Relaxed structures: Au6AgSn5

One point defect at a time was put into Au6AgSn5: Sn vacancy (site 1 of 5); Sn vacancy (site 5 of 5). The perfect cell has 24 atoms. Its lattice was held, and the atoms relaxed.

Au6AgSn5 (Pm), relaxed in r2SCAN:
{"group": "Pm", "cell": {"a": 4.248, "b": 5.663, "c": 11.39, "beta": 100.75}, "sites": [["Ag", "1a", 0.8904, 0, 0.7786], ["Au", "2c", 0.3351, 0.2472, 0.6683], ["Au", "2c", 0.6707, 0.2494, 0.3338], ["Au", "2c", 0.994, 0.251, 0.9983], ["Sn", "1a", 0.2286, 0, 0.4491], ["Sn", "1a", 0.5484, 0, 0.1084], ["Sn", "1b", 0.116, 0.5, 0.2215], ["Sn", "1b", 0.4375, 0.5, 0.8836], ["Sn", "1b", 0.7795, 0.5, 0.5582]]}

Au6AgSn5 (Pm), relaxed in PBEsol:
{"group": "Pm", "cell": {"a": 4.231, "b": 5.601, "c": 11.316, "beta": 100.77}, "sites": [["Ag", "1a", 0.8894, 0, 0.7777], ["Au", "2c", 0.335, 0.2471, 0.6691], ["Au", "2c", 0.6705, 0.2498, 0.334], ["Au", "2c", 0.9945, 0.2503, 0.9971], ["Sn", "1a", 0.2278, 0, 0.449], ["Sn", "1a", 0.5498, 0, 0.1087], ["Sn", "1b", 0.1149, 0.5, 0.2205], ["Sn", "1b", 0.4384, 0.5, 0.884], ["Sn", "1b", 0.7799, 0.5, 0.5597]]}

A neutral Sn vacancy (site 1 of 5) in Au6AgSn5 (Pm), 24-atom cell, relaxed in r2SCAN:
23
Lattice="5.6631 4.2476 0 -5.6631 4.2476 0 0 -2.1238 11.1907" pbc="T T T"
Au 1.41 4.239 0.04
Au 4.253 4.239 0.04
Sn -2.832 2.177 1.172
Sn 2.832 2.117 1.331
Ag -0.01 -0.012 2.484
Ag 0.01 4.235 2.484
Au -1.428 2.117 3.612
Au 1.428 6.365 3.612
Au 1.39 2.106 3.804
Au -1.39 6.354 3.804
Sn -2.832 4.205 4.988
Sn 2.832 4.266 5.007
Sn -0.205 2.114 6.152
Sn 0.205 6.361 6.152
Au -1.419 -0.08 7.48
Au 1.421 0.063 7.467
Au 1.419 4.168 7.48
Au -1.421 4.31 7.467
Sn 2.832 2.111 8.762
Sn -0.012 0.019 9.955
Sn 0.012 4.267 9.955
Au -4.23 2.171 11.154
Au -1.433 2.171 11.154

A neutral Sn vacancy (site 1 of 5) in Au6AgSn5 (Pm), 24-atom cell, relaxed in PBEsol:
23
Lattice="5.6007 4.2306 0 -5.6007 4.2306 0 0 -2.1153 11.1165" pbc="T T T"
Au 1.391 4.223 0.054
Au 4.21 4.223 0.054
Sn -2.8 2.169 1.167
Sn 2.8 2.109 1.318
Ag -0.004 -0.013 2.474
Ag 0.004 4.217 2.474
Au -1.407 2.104 3.587
Au 1.407 6.335 3.587
Au 1.375 2.099 3.761
Au -1.375 6.33 3.761
Sn -2.8 4.189 4.935
Sn 2.8 4.245 4.951
Sn -0.181 2.106 6.12
Sn 0.181 6.337 6.12
Au -1.406 -0.077 7.427
Au 1.407 0.06 7.418
Au 1.406 4.154 7.427
Au -1.407 4.29 7.418
Sn 2.8 2.104 8.717
Sn -0.014 0.021 9.889
Sn 0.014 4.251 9.889
Au -4.185 2.164 11.088
Au -1.416 2.164 11.088

A neutral Sn vacancy (site 5 of 5) in Au6AgSn5 (Pm), 24-atom cell, relaxed in r2SCAN:
23
Lattice="5.6631 4.2476 0 -5.6631 4.2476 0 0 -2.1238 11.1907" pbc="T T T"
Au -4.241 4.295 0.061
Au -1.422 4.295 0.061
Sn 2.832 2.107 1.323
Ag -0.062 0.038 2.463
Ag 0.062 4.286 2.463
Au 1.372 2.109 3.696
Au -1.436 2.217 3.7
Au -1.372 6.356 3.696
Au 1.436 6.465 3.7
Sn 2.832 4.295 4.814
Sn -2.832 4.289 5.017
Sn 0.043 2.106 6.164
Sn -0.043 6.354 6.164
Au -1.434 0.024 7.349
Au 1.434 4.271 7.349
Au 1.392 -0.053 7.569
Au -1.392 4.195 7.569
Sn 2.832 2.141 8.701
Sn -2.832 2.074 8.797
Sn -0.186 -0.028 9.99
Sn 0.186 4.22 9.99
Au 1.434 2.015 11.18
Au 4.23 2.015 11.18

A neutral Sn vacancy (site 5 of 5) in Au6AgSn5 (Pm), 24-atom cell, relaxed in PBEsol:
23
Lattice="5.6007 4.2306 0 -5.6007 4.2306 0 0 -2.1153 11.1165" pbc="T T T"
Au 1.416 4.133 0.008
Au 4.185 4.133 0.008
Au -4.196 4.254 0.088
Au -1.405 4.254 0.088
Sn 2.8 2.095 1.306
Ag -0.071 0.044 2.464
Ag 0.071 4.275 2.464
Au -1.422 2.216 3.633
Au 1.422 6.447 3.633
Au 1.359 2.101 3.665
Au -1.359 6.332 3.665
Sn 2.8 4.29 4.769
Sn -2.8 4.266 4.969
Sn 0.026 2.101 6.111
Sn -0.026 6.331 6.111
Au -1.417 0.02 7.307
Au 1.417 4.251 7.307
Au 1.382 -0.051 7.51
Au -1.382 4.18 7.51
Sn 2.8 2.133 8.653
Sn -2.8 2.064 8.753
Sn -0.16 -0.033 9.929
Sn 0.16 4.198 9.929
